Au2CdGeS4 (Pmn21)

This crystal was derived from Cu2ZnGeS4 (Pmn21) by replacing Cu by Au, then replacing Zn by Cd.

We optimised the atoms and lattice with plane-wave r2SCAN in VASP, keeping the symmetry. We then ran the hybrid HSE06 (VASP) on the result. For comparison we relaxed it with PBEsol (VASP) and the machine-learned potential PET-OMat-S.

Computing times, on virtual CPUs of a shared Intel Xeon server
Method | k-points | One run
r2SCAN (VASP) | 4×5×5 | not given
r2SCAN (GPAW) | 4×5×5 | 33 min on 8 CPUs
PBEsol (VASP) | 4×5×5 | not given
r2SCAN-L (VASP) | 4×5×5 | not given
HSE06 (VASP) | 2×3×3 | not given
PET-OMat-S | n/a | under 1 s on 1 CPU
One run is the wall time to compute the 16-atom cell from scratch, at fixed geometry with those k-points, plus any analysis of its bands, orbitals and charges, which differs between methods.

The formation energy's elemental references include the S8 molecule.

data_Au2CdGeS4
_symmetry_space_group_name_H-M 'Pmn21'
_symmetry_Int_Tables_number 31
_cell_length_a 7.87
_cell_length_b 7.21
_cell_length_c 6.587
_cell_angle_alpha 90
_cell_angle_beta 90
_cell_angle_gamma 90
loop_
_atom_site_label
_atom_site_fract_x
_atom_site_fract_y
_atom_site_fract_z
S1 0 0.5951 0.1612
S2 0 0.3006 0.6795
S3 0.2288 0.149 0.1185
Au1 0.3037 0.2585 0.439
Cd1 0 0.6387 0.5695
Ge1 0 0.3074 0.0142

Ge has 4 S at 2.20 to 2.29 Å.

Property | Method and value
Band gap (eV) | r2SCAN gives 1.40, HSE06 gives 2.03, PBEsol gives 0.83
Formation energy (eV/atom) | r2SCAN gives −0.314, PBEsol gives −0.227, PET-OMat-S gives −0.249
Volume per atom (Å³) | r2SCAN gives 23.36, PBEsol gives 22.11, PET-OMat-S gives 25.13
Bulk modulus (GPa) | PET-OMat-S gives 12
Harmonic-mean electron mass (m_e) | r2SCAN gives 0.491, PBEsol gives 0.431

In r2SCAN the gap is indirect; the valence edge is mainly S p and Au d; the conduction edge is mainly Au d, S s and S p.

At 0 K, PET-OMat-S finds no imaginary vibration in a supercell of 32 atoms.